Relaxed structures from a DFT study of Hf on In's site in ZnInGaO4 (R3m)

They can include metastable forms and reference structures, such as a clean host or a free molecule. Learned potentials proposed many of the starting structures, and made any amorphous part.

A periodic cell (Ga9HfIn8O36Zn9, charge +1), relaxed in r2SCAN:
63
Lattice="-4.966 -8.6013 0 4.966 -8.6013 0 -1.6553 -4.7785 8.5883" pbc="T T T"
Zn -3.312 -11.466 0.006
Zn -1.659 -8.605 0.006
O 0.017 -15.319 0.54
O -1.64 -12.418 0.529
O 0.001 -9.577 0.53
O 3.342 -9.561 0.54
O -1.67 -6.68 0.537
O 1.651 -6.69 0.549
O -0.018 -3.818 0.537
O 1.656 -12.427 0.55
O -3.347 -9.537 0.566
Ga 0.005 -15.271 2.487
O -1.649 -14.335 2.483
O 1.654 -14.336 2.525
Ga -1.646 -12.422 2.51
Ga 1.654 -12.424 2.512
O -3.305 -11.472 2.488
O 0.003 -11.47 2.52
O 3.31 -11.467 2.524
Ga -3.294 -9.566 2.499
Ga 0.003 -9.567 2.511
Ga 3.295 -9.572 2.487
O -1.649 -8.604 2.488
O 1.658 -8.608 2.484
Ga -1.661 -6.69 2.512
Ga 1.659 -6.692 2.517
O -0.001 -5.733 2.527
Ga -0.003 -3.818 2.513
O -0.003 -17.201 2.712
O -1.662 -18.15 4.47
O -3.288 -15.305 4.48
O -0.011 -15.291 4.47
O -4.956 -12.4 4.483
O -1.661 -12.432 4.472
O 1.655 -12.425 4.468
O -3.306 -9.56 4.471
O 0.004 -9.549 4.472
O -1.67 -6.711 4.482
Hf -0.002 -17.201 5.314
In 1.658 -14.322 5.535
In 0 -11.469 5.525
In 3.299 -11.477 5.535
In 0.003 -5.736 5.509
In -1.665 -14.319 5.567
In -3.298 -11.485 5.562
In -1.635 -8.602 5.562
In 1.636 -8.601 5.567
O -1.542 -16.312 6.536
O -4.969 -10.38 6.536
O -3.427 -7.709 6.536
O -3.327 -13.387 6.621
O 0.004 -13.387 6.601
O -1.661 -10.509 6.598
O 1.664 -10.512 6.602
O -0.002 -7.626 6.621
O -1.651 -4.781 6.578
Zn -1.639 -16.258 8.528
Zn -4.964 -10.495 8.527
Zn -3.326 -7.66 8.527
Zn -1.655 -4.78 8.521
Zn 0 -13.38 8.577
Zn -1.656 -10.514 8.575
Zn 1.653 -10.516 8.577

A periodic cell (Ga9HfIn8O36Zn9, charge +1), relaxed in r2SCAN:
63
Lattice="-4.966 -8.6013 0 4.966 -8.6013 0 -1.6553 -4.7785 8.5883" pbc="T T T"
O 0.014 -15.306 0.527
O -1.653 -12.43 0.537
O -3.322 -9.562 0.545
O 0.001 -9.571 0.537
O 3.321 -9.572 0.528
O -1.664 -6.691 0.548
O 1.649 -6.7 0.546
O -0.008 -3.832 0.546
O 1.66 -12.437 0.557
Ga 0.002 -15.292 2.488
O -1.647 -14.345 2.493
O 1.649 -14.346 2.536
Ga -1.649 -12.429 2.511
Ga 1.655 -12.429 2.515
O -3.307 -11.471 2.514
O 0.002 -11.475 2.503
O 3.313 -11.467 2.528
Ga -3.307 -9.565 2.493
Ga 0.002 -9.568 2.511
Ga 3.308 -9.568 2.488
O -1.656 -8.612 2.508
O 1.663 -8.614 2.504
Ga -1.66 -6.698 2.519
Ga 1.658 -6.699 2.518
O 0 -5.74 2.534
Ga 0 -3.825 2.519
O -0.002 -17.208 2.559
O -1.614 -18.135 4.474
O -3.286 -15.31 4.486
O -0.008 -15.346 4.472
O -4.96 -12.409 4.489
O -1.649 -12.438 4.468
O 1.653 -12.428 4.468
O 0.004 -9.565 4.469
O -3.348 -9.539 4.472
O -1.669 -6.714 4.489
Hf 0.002 -17.206 5.455
In 1.663 -14.328 5.527
In -3.297 -11.489 5.535
In 0.004 -11.475 5.531
In 3.3 -11.488 5.533
In -1.637 -8.611 5.541
In 1.639 -8.609 5.545
In 0.002 -5.74 5.526
In -1.662 -14.328 5.551
O -1.561 -16.308 6.576
O -3.317 -13.386 6.61
O 0.003 -13.402 6.588
O -1.669 -10.512 6.588
O 1.67 -10.51 6.592
O -4.964 -10.408 6.568
O -3.403 -7.706 6.571
O -0.001 -7.645 6.608
O -1.653 -4.787 6.59
Zn -1.653 -4.789 8.547
Zn -1.648 -16.262 8.572
Zn -3.312 -13.388 8.582
Zn 0 -13.389 8.566
Zn -4.962 -10.513 8.556
Zn -1.658 -10.524 8.569
Zn 1.653 -10.524 8.573
Zn -3.316 -7.663 8.561
Zn -0.002 -7.657 8.578

A periodic cell (Ga9HfIn8O36Zn9, charge +1), relaxed in r2SCAN:
63
Lattice="-4.966 -8.6013 0 4.966 -8.6013 0 -1.6553 -4.7785 8.5883" pbc="T T T"
O -0.001 -15.31 0.509
O -1.661 -12.423 0.511
O 1.642 -12.432 0.536
O -3.352 -9.552 0.533
O -0.015 -9.573 0.512
O 3.316 -9.564 0.509
O -1.683 -6.687 0.523
O 1.634 -6.695 0.529
O -0.033 -3.828 0.522
Ga -0.015 -15.282 2.461
O -1.666 -14.341 2.47
O 1.634 -14.343 2.51
Ga -1.666 -12.427 2.49
Ga 1.637 -12.428 2.497
O -3.325 -11.474 2.476
O -0.016 -11.474 2.493
O 3.295 -11.468 2.503
Ga -3.321 -9.567 2.476
Ga -0.014 -9.569 2.491
Ga 3.286 -9.57 2.462
O -1.671 -8.611 2.473
O 1.644 -8.613 2.473
Ga -1.677 -6.697 2.497
Ga 1.642 -6.698 2.5
O -0.018 -5.74 2.514
Ga -0.019 -3.825 2.497
O -0.021 -17.204 2.612
O -1.656 -18.143 4.449
O -0.029 -15.319 4.449
O -1.675 -12.434 4.449
O 1.636 -12.427 4.45
O -0.018 -9.558 4.45
O -3.305 -15.31 4.466
O -4.977 -12.405 4.467
O -3.345 -9.552 4.451
O -1.69 -6.717 4.467
Hf -0.021 -17.206 5.36
In -1.685 -14.321 5.535
In 1.642 -14.324 5.508
In -3.317 -11.49 5.529
In -0.017 -11.472 5.503
In 3.28 -11.482 5.512
In -1.653 -8.609 5.532
In 1.616 -8.608 5.532
In -0.016 -5.74 5.496
O -1.569 -16.311 6.533
O -4.984 -10.393 6.531
O -3.438 -7.711 6.531
O -3.342 -13.388 6.594
O -0.016 -13.396 6.571
O -1.684 -10.513 6.573
O 1.647 -10.512 6.575
O -0.021 -7.637 6.593
O -1.67 -4.784 6.562
Zn -0.01 -19.103 8.521
Zn -1.658 -16.257 8.526
Zn 1.627 -16.261 8.523
Zn -0.016 -13.384 8.547
Zn -1.667 -4.783 8.511
Zn -3.333 -13.387 8.567
Zn -1.674 -10.521 8.551
Zn 1.635 -10.518 8.551
Zn -0.022 -7.653 8.565

A periodic cell (Ga25HfIn24O100Zn25, charge +1), relaxed in r2SCAN:
175
Lattice="-8.2766 -4.7785 8.5883 0 9.557 8.5883 -8.2766 4.7785 -8.5883" pbc="T T T"
Ga -9.943 3.815 -6.083
Ga -6.608 3.816 -6.079
Ga -8.275 6.704 -6.083
O -8.276 4.779 -5.896
O -9.915 3.831 -4.103
O -6.636 3.832 -4.104
O -8.275 6.672 -4.104
Hf -8.276 4.779 -3.224
In -13.246 1.909 -3.045
In -9.942 1.894 -3.023
In -6.611 1.893 -3.02
In -3.305 1.909 -3.045
In -11.606 4.778 -3.02
In -4.945 4.779 -3.02
In -9.94 7.662 -3.02
In -6.611 7.663 -3.022
In -8.276 10.518 -3.044
O -11.577 2.872 -1.982
O -4.976 2.873 -1.981
O -8.276 3.002 -2.035
O -9.814 5.666 -2.033
O -6.737 5.666 -2.035
O -8.275 8.59 -1.982
Zn -11.589 2.865 -0.005
Zn -8.276 2.883 -0.036
Zn -4.961 2.865 -0.004
Zn -9.916 5.726 -0.033
Zn -6.635 5.726 -0.035
Zn -8.275 8.605 -0.005
O -9.923 1.917 0.54
O -6.629 1.917 0.54
O -11.578 4.783 0.54
O -4.974 4.783 0.54
O -9.93 7.636 0.54
O -6.621 7.636 0.54
O -13.248 1.909 0.558
O -3.304 1.908 0.557
O -8.275 4.778 0.557
O -8.277 10.52 0.558
Ga -11.585 -0.957 2.524
Ga -8.275 -0.956 2.522
Ga -4.966 -0.958 2.525
O -13.247 -0.004 2.516
O -9.933 0.002 2.503
O -6.617 0.002 2.502
O -3.303 -0.004 2.516
Ga -13.246 1.909 2.528
Ga -9.928 1.913 2.522
Ga -6.622 1.913 2.522
Ga -3.305 1.908 2.528
O -14.903 2.863 2.52
O -11.592 2.863 2.507
O -8.275 2.866 2.51
O -4.958 2.863 2.507
O -1.647 2.863 2.516
Ga -14.897 4.78 2.525
Ga -11.583 4.779 2.522
Ga -8.275 4.778 2.528
Ga -4.968 4.779 2.522
Ga -1.653 4.78 2.525
O -13.239 5.73 2.501
O -9.931 5.734 2.509
O -6.62 5.734 2.51
O -3.31 5.73 2.502
Ga -13.241 7.645 2.522
Ga -9.93 7.642 2.522
Ga -6.621 7.642 2.522
Ga -3.309 7.645 2.522
O -11.582 8.601 2.501
O -8.275 8.608 2.507
O -4.968 8.601 2.503
Ga -11.588 10.511 2.525
Ga -8.275 10.517 2.528
Ga -4.964 10.511 2.524
O -9.93 11.476 2.521
O -6.62 11.475 2.517
O -11.591 -0.955 4.478
O -8.275 -0.952 4.473
O -4.961 -0.955 4.478
O -13.263 1.9 4.493
O -9.936 1.91 4.476
O -6.615 1.909 4.477
O -3.288 1.899 4.492
O -14.898 4.775 4.478
O -11.591 4.776 4.477
O -8.276 4.778 4.478
O -4.961 4.775 4.477
O -1.653 4.774 4.478
O -13.239 7.644 4.473
O -3.313 7.644 4.473
O -9.931 7.651 4.477
O -6.621 7.65 4.477
O -11.584 10.515 4.478
O -8.276 10.536 4.493
O -4.968 10.516 4.478
In -8.276 -2.867 5.532
In -9.929 0.001 5.548
In -6.622 0.001 5.548
In -11.582 2.87 5.549
In -8.276 2.867 5.549
In -4.969 2.869 5.549
In -13.24 5.736 5.549
In -9.931 5.734 5.548
In -6.621 5.734 5.549
In -3.311 5.735 5.548
In -14.897 8.601 5.532
In -11.587 8.599 5.549
In -8.276 8.595 5.549
In -4.965 8.599 5.548
In -1.655 8.601 5.532
O -9.929 -1.915 6.607
O -6.622 -1.915 6.607
O -11.592 0.959 6.618
O -8.275 0.953 6.607
O -4.959 0.958 6.618
O -13.242 3.817 6.616
O -9.932 3.823 6.608
O -6.62 3.822 6.607
O -3.308 3.816 6.617
O -14.899 6.694 6.607
O -11.589 6.692 6.607
O -8.276 6.69 6.608
O -4.962 6.691 6.607
O -1.653 6.693 6.607
O -13.246 9.557 6.607
O -9.926 9.56 6.616
O -6.626 9.56 6.617
O -3.306 9.557 6.607
Zn -9.931 -1.914 8.572
Zn -6.62 -1.914 8.572
Zn -11.579 0.958 8.589
Zn -8.276 0.956 8.576
Zn -4.972 0.958 8.589
Zn -13.237 3.828 8.588
Zn -9.928 3.825 8.577
Zn -6.623 3.824 8.576
Zn -3.315 3.828 8.589
Zn -14.9 6.692 8.573
Zn -11.586 6.69 8.576
Zn -8.276 6.687 8.577
Zn -4.966 6.689 8.576
Zn -1.652 6.691 8.572
Zn -13.245 9.559 8.573
Zn -9.933 9.551 8.588
Zn -6.619 9.55 8.589
Zn -3.308 9.558 8.572
O -9.926 -0.01 9.144
O -6.625 -0.01 9.145
O -11.584 2.869 9.143
O -8.276 2.865 9.141
O -4.968 2.869 9.143
O -13.249 5.743 9.144
O -9.933 5.735 9.141
O -6.619 5.735 9.141
O -3.303 5.743 9.145
O -11.597 8.603 9.144
O -8.276 8.599 9.143
O -4.954 8.602 9.144
O -8.275 -2.899 9.153
O -14.926 8.618 9.155
O -1.626 8.617 9.153
O -8.275 0.953 11.096
Ga -8.275 2.867 11.108
O -9.931 3.822 11.094
O -6.619 3.822 11.094
Ga -9.931 5.734 11.107
Ga -6.62 5.734 11.108
O -11.588 6.691 11.096
O -8.275 6.69 11.094
O -4.962 6.69 11.096
O -8.276 2.863 13.058
O -9.935 5.736 13.058
O -6.617 5.736 13.058
O -8.276 4.778 15.169
Zn -8.275 4.778 17.113

A periodic cell (Ga25HfIn24O100Zn25, charge +1), relaxed in r2SCAN:
175
Lattice="-8.2766 -4.7785 8.5883 0 9.557 8.5883 -8.2766 4.7785 -8.5883" pbc="T T T"
Ga -9.933 3.821 -6.093
Ga -6.616 3.822 -6.091
Ga -8.275 6.693 -6.093
O -8.275 4.778 -6.03
O -9.878 3.853 -4.107
O -6.672 3.854 -4.109
O -8.274 6.63 -4.108
Hf -8.275 4.78 -3.114
In -13.245 1.909 -3.05
In -9.941 1.898 -3.04
In -6.61 1.898 -3.039
In -3.305 1.91 -3.05
In -11.602 4.777 -3.038
In -4.948 4.778 -3.038
In -9.937 7.661 -3.037
In -6.613 7.662 -3.04
In -8.275 10.518 -3.05
O -11.568 2.878 -1.992
O -4.982 2.878 -1.992
O -8.276 2.986 -2.01
O -9.827 5.675 -2.008
O -6.722 5.676 -2.009
O -8.274 8.582 -1.992
Zn -11.589 2.866 -0.013
Zn -8.276 2.873 -0.012
Zn -4.962 2.866 -0.012
Zn -9.925 5.732 -0.008
Zn -6.625 5.732 -0.011
Zn -8.275 8.606 -0.012
O -9.928 1.917 0.544
O -6.623 1.916 0.544
O -11.581 4.78 0.544
O -4.97 4.779 0.544
O -9.929 7.642 0.543
O -6.623 7.642 0.544
O -13.245 1.91 0.553
O -3.306 1.91 0.553
O -8.275 4.778 0.556
O -8.276 10.518 0.553
Ga -11.586 -0.957 2.521
Ga -8.275 -0.955 2.521
Ga -4.964 -0.957 2.521
O -13.25 -0.004 2.519
O -9.932 0.002 2.502
O -6.616 0.002 2.503
O -3.299 -0.005 2.519
Ga -13.246 1.908 2.523
Ga -9.931 1.912 2.524
Ga -6.619 1.912 2.524
Ga -3.303 1.908 2.524
O -14.904 2.861 2.521
O -11.594 2.862 2.51
O -8.275 2.865 2.507
O -4.956 2.862 2.511
O -1.645 2.861 2.518
Ga -14.897 4.779 2.521
Ga -11.586 4.777 2.524
Ga -8.275 4.778 2.529
Ga -4.964 4.778 2.524
Ga -1.652 4.779 2.521
O -13.24 5.731 2.502
O -9.931 5.735 2.503
O -6.618 5.735 2.506
O -3.309 5.731 2.503
Ga -13.241 7.645 2.521
Ga -9.929 7.647 2.524
Ga -6.621 7.646 2.524
Ga -3.309 7.645 2.521
O -11.582 8.602 2.501
O -8.275 8.611 2.511
O -4.967 8.602 2.502
Ga -11.587 10.513 2.521
Ga -8.275 10.519 2.524
Ga -4.963 10.513 2.521
O -9.929 11.479 2.52
O -6.621 11.479 2.52
O -11.591 -0.955 4.473
O -8.275 -0.952 4.472
O -4.958 -0.955 4.473
O -13.264 1.899 4.49
O -9.935 1.911 4.477
O -6.614 1.911 4.477
O -3.285 1.898 4.491
O -14.899 4.775 4.473
O -11.589 4.776 4.476
O -8.275 4.779 4.477
O -4.961 4.775 4.477
O -1.651 4.774 4.473
O -13.238 7.645 4.471
O -3.312 7.645 4.472
O -9.929 7.651 4.476
O -6.622 7.651 4.477
O -11.583 10.518 4.473
O -8.276 10.54 4.491
O -4.968 10.518 4.473
In -8.275 -2.866 5.534
In -9.929 0.001 5.546
In -6.621 0.001 5.545
In -8.275 2.868 5.549
In -13.24 5.737 5.546
In -9.93 5.735 5.549
In -6.62 5.735 5.549
In -3.31 5.736 5.545
In -14.896 8.601 5.533
In -11.586 8.601 5.546
In -4.964 8.6 5.546
In -1.654 8.602 5.534
In -11.582 2.87 5.551
In -4.967 2.869 5.55
In -8.275 8.597 5.551
O -9.933 -1.912 6.6
O -6.617 -1.912 6.6
O -11.596 0.956 6.612
O -8.274 0.954 6.606
O -4.954 0.956 6.612
O -13.247 3.815 6.611
O -9.932 3.823 6.607
O -6.619 3.823 6.607
O -3.303 3.815 6.612
O -14.899 6.689 6.6
O -11.588 6.692 6.606
O -8.276 6.692 6.607
O -4.962 6.692 6.606
O -1.651 6.689 6.6
O -13.241 9.561 6.6
O -9.926 9.567 6.611
O -6.625 9.566 6.611
O -3.309 9.561 6.6
Zn -9.932 -1.912 8.566
Zn -6.619 -1.912 8.566
Zn -11.581 0.957 8.584
Zn -8.275 0.956 8.575
Zn -4.97 0.958 8.583
Zn -13.238 3.827 8.583
Zn -9.929 3.825 8.577
Zn -6.623 3.825 8.576
Zn -3.314 3.827 8.583
Zn -14.898 6.69 8.566
Zn -11.586 6.691 8.575
Zn -8.276 6.688 8.577
Zn -4.965 6.69 8.575
Zn -1.653 6.69 8.566
Zn -13.242 9.559 8.566
Zn -9.932 9.553 8.583
Zn -6.619 9.553 8.583
Zn -3.309 9.559 8.566
O -8.275 -2.879 9.133
O -9.928 -0.008 9.142
O -6.622 -0.008 9.142
O -11.586 2.868 9.141
O -8.275 2.865 9.14
O -4.966 2.868 9.141
O -13.248 5.741 9.142
O -9.933 5.736 9.14
O -6.618 5.736 9.14
O -3.303 5.741 9.142
O -14.908 8.608 9.134
O -11.594 8.605 9.142
O -8.275 8.601 9.141
O -4.957 8.604 9.142
O -1.643 8.608 9.133
O -8.274 0.953 11.093
Ga -8.275 2.868 11.107
O -9.931 3.822 11.092
O -6.618 3.822 11.092
Ga -9.93 5.734 11.107
Ga -6.62 5.734 11.107
O -11.587 6.691 11.093
O -8.275 6.691 11.092
O -4.962 6.691 11.093
O -8.275 2.865 13.056
O -9.932 5.736 13.056
O -6.618 5.736 13.056
O -8.275 4.779 15.174
Zn -8.275 4.779 17.129

A periodic cell (Ga25HfIn24O100Zn25, charge +1), relaxed in r2SCAN:
175
Lattice="-8.2766 -4.7785 8.5883 0 9.557 8.5883 -8.2766 4.7785 -8.5883" pbc="T T T"
Ga -9.938 3.818 -6.087
Ga -6.613 3.819 -6.084
Ga -8.275 6.699 -6.087
O -8.276 4.779 -5.963
O -9.897 3.842 -4.104
O -6.654 3.843 -4.105
O -8.275 6.652 -4.104
Hf -8.276 4.779 -3.167
In -13.246 1.91 -3.047
In -9.942 1.896 -3.03
In -6.61 1.896 -3.028
In -3.306 1.909 -3.047
In -11.605 4.777 -3.029
In -4.946 4.779 -3.028
In -9.939 7.663 -3.028
In -6.612 7.664 -3.031
In -8.276 10.518 -3.047
O -11.573 2.875 -1.986
O -4.979 2.876 -1.985
O -8.276 2.994 -2.021
O -9.821 5.671 -2.019
O -6.73 5.672 -2.021
O -8.275 8.587 -1.986
Zn -11.59 2.865 -0.008
Zn -8.276 2.879 -0.023
Zn -4.962 2.865 -0.007
Zn -9.922 5.729 -0.021
Zn -6.63 5.73 -0.022
Zn -8.275 8.606 -0.008
O -9.927 1.917 0.543
O -6.626 1.917 0.543
O -11.58 4.781 0.543
O -4.972 4.781 0.543
O -9.93 7.639 0.542
O -6.622 7.639 0.543
O -13.247 1.909 0.556
O -3.305 1.909 0.556
O -8.275 4.779 0.557
O -8.277 10.519 0.556
Ga -11.586 -0.957 2.523
Ga -8.275 -0.956 2.522
Ga -4.965 -0.957 2.523
O -13.249 -0.004 2.518
O -9.933 0.002 2.503
O -6.617 0.002 2.502
O -3.301 -0.004 2.518
Ga -13.247 1.908 2.526
Ga -9.93 1.913 2.524
Ga -6.621 1.913 2.524
Ga -3.304 1.908 2.527
O -14.904 2.862 2.522
O -11.594 2.862 2.509
O -8.275 2.866 2.509
O -4.957 2.862 2.51
O -1.646 2.862 2.518
Ga -14.897 4.78 2.523
Ga -11.585 4.778 2.524
Ga -8.275 4.778 2.528
Ga -4.966 4.779 2.524
Ga -1.653 4.779 2.523
O -13.24 5.731 2.502
O -9.931 5.734 2.507
O -6.619 5.734 2.509
O -3.309 5.73 2.502
Ga -13.241 7.645 2.522
Ga -9.93 7.645 2.524
Ga -6.621 7.644 2.524
Ga -3.309 7.645 2.522
O -11.582 8.602 2.502
O -8.275 8.61 2.51
O -4.968 8.602 2.503
Ga -11.587 10.512 2.524
Ga -8.276 10.519 2.527
Ga -4.964 10.512 2.523
O -9.93 11.477 2.521
O -6.621 11.477 2.518
O -11.592 -0.955 4.476
O -8.275 -0.952 4.473
O -4.96 -0.955 4.476
O -13.264 1.9 4.492
O -9.936 1.911 4.477
O -6.615 1.91 4.477
O -3.287 1.899 4.493
O -14.899 4.776 4.476
O -11.591 4.776 4.477
O -8.276 4.779 4.478
O -4.961 4.775 4.477
O -1.653 4.774 4.476
O -13.239 7.645 4.472
O -3.313 7.644 4.473
O -9.931 7.651 4.477
O -6.622 7.651 4.477
O -11.584 10.517 4.476
O -8.276 10.539 4.493
O -4.968 10.517 4.476
In -8.276 -2.866 5.533
In -9.93 0.001 5.547
In -6.621 0.001 5.547
In -8.276 2.868 5.549
In -13.241 5.736 5.548
In -9.931 5.735 5.549
In -6.621 5.735 5.549
In -3.311 5.735 5.548
In -14.897 8.601 5.533
In -11.587 8.6 5.548
In -4.965 8.6 5.548
In -1.655 8.602 5.534
In -11.582 2.87 5.55
In -4.968 2.87 5.55
In -8.276 8.597 5.551
O -9.932 -1.913 6.604
O -6.62 -1.913 6.604
O -11.594 0.958 6.616
O -8.275 0.953 6.607
O -4.956 0.957 6.615
O -13.245 3.816 6.615
O -9.932 3.823 6.608
O -6.62 3.823 6.608
O -3.306 3.815 6.616
O -14.9 6.692 6.604
O -11.589 6.692 6.607
O -8.277 6.691 6.608
O -4.963 6.692 6.607
O -1.652 6.691 6.604
O -13.244 9.559 6.604
O -9.927 9.564 6.615
O -6.626 9.564 6.616
O -3.308 9.559 6.604
Zn -9.932 -1.913 8.569
Zn -6.62 -1.913 8.569
Zn -11.58 0.958 8.587
Zn -8.276 0.956 8.576
Zn -4.971 0.958 8.587
Zn -13.238 3.827 8.586
Zn -9.929 3.825 8.577
Zn -6.623 3.824 8.577
Zn -3.314 3.828 8.587
Zn -14.9 6.692 8.57
Zn -11.587 6.69 8.576
Zn -8.276 6.687 8.577
Zn -4.966 6.69 8.576
Zn -1.653 6.691 8.569
Zn -13.244 9.559 8.57
Zn -9.933 9.552 8.586
Zn -6.619 9.552 8.587
Zn -3.309 9.559 8.569
O -8.276 -2.889 9.144
O -9.928 -0.009 9.144
O -6.624 -0.009 9.144
O -11.585 2.869 9.142
O -8.276 2.865 9.141
O -4.967 2.869 9.142
O -13.249 5.742 9.143
O -9.934 5.736 9.141
O -6.619 5.736 9.141
O -3.303 5.742 9.144
O -14.917 8.613 9.146
O -11.596 8.604 9.143
O -8.276 8.6 9.142
O -4.956 8.603 9.144
O -1.635 8.613 9.144
O -8.275 0.953 11.095
Ga -8.275 2.867 11.107
O -9.931 3.822 11.093
O -6.619 3.822 11.093
Ga -9.931 5.734 11.107
Ga -6.62 5.734 11.107
O -11.588 6.691 11.094
O -8.275 6.69 11.093
O -4.962 6.69 11.095
O -8.276 2.865 13.058
O -9.934 5.736 13.057
O -6.618 5.736 13.058
O -8.275 4.779 15.172
Zn -8.275 4.778 17.122

A periodic cell (Ga9HfIn8O36Zn9, charge +1), relaxed in r2SCAN:
63
Lattice="-4.966 -8.6013 0 4.966 -8.6013 0 -1.6553 -4.7785 8.5883" pbc="T T T"
Zn 0.026 -11.464 0.001
O 0.028 -15.276 0.516
O -1.636 -12.421 0.533
O 1.689 -12.425 0.546
O -3.281 -9.554 0.528
O 3.329 -9.559 0.517
O 0.023 -9.546 0.531
O -1.635 -6.681 0.544
O 1.677 -6.683 0.537
O 0.021 -3.816 0.545
O 0.027 -17.199 2.47
Ga 0.03 -15.29 2.481
O -1.618 -14.34 2.509
O 1.678 -14.34 2.527
Ga -1.625 -12.423 2.503
Ga 1.683 -12.423 2.509
O -3.28 -11.461 2.517
O 0.029 -11.469 2.474
O 3.34 -11.458 2.523
Ga -3.284 -9.554 2.486
Ga 0.029 -9.56 2.502
Ga 3.341 -9.556 2.483
O -1.63 -8.605 2.518
O 1.692 -8.606 2.507
Ga -1.631 -6.692 2.514
Ga 1.687 -6.692 2.509
O 0.028 -5.734 2.523
Ga 0.028 -3.818 2.516
O -1.562 -18.113 4.467
O 0.026 -15.367 4.467
O -3.264 -15.3 4.479
O -4.937 -12.405 4.485
O -1.615 -12.42 4.457
O 1.676 -12.417 4.459
O 0.033 -9.566 4.456
O -3.347 -9.516 4.466
O -1.641 -6.699 4.484
Hf 0.025 -17.197 5.52
In -1.635 -14.32 5.52
In 1.69 -14.318 5.517
In -3.269 -11.476 5.512
In 0.028 -11.465 5.53
In 3.327 -11.477 5.519
In -1.608 -8.603 5.515
In 1.666 -8.599 5.522
In 0.028 -5.734 5.533
O -1.546 -16.29 6.585
O -3.283 -13.37 6.591
O 0.026 -13.397 6.573
O -1.648 -10.498 6.579
O 1.699 -10.497 6.574
O -4.935 -10.414 6.576
O -3.363 -7.695 6.576
O 0.024 -7.644 6.593
O -1.63 -4.772 6.591
Zn -3.291 -19.105 8.552
Zn -4.944 -16.242 8.561
Zn -6.596 -13.375 8.56
Zn -3.287 -13.37 8.558
Zn 0.021 -13.372 8.552
Zn -4.937 -10.505 8.566
Zn -1.634 -10.504 8.561
Zn -3.284 -7.645 8.567
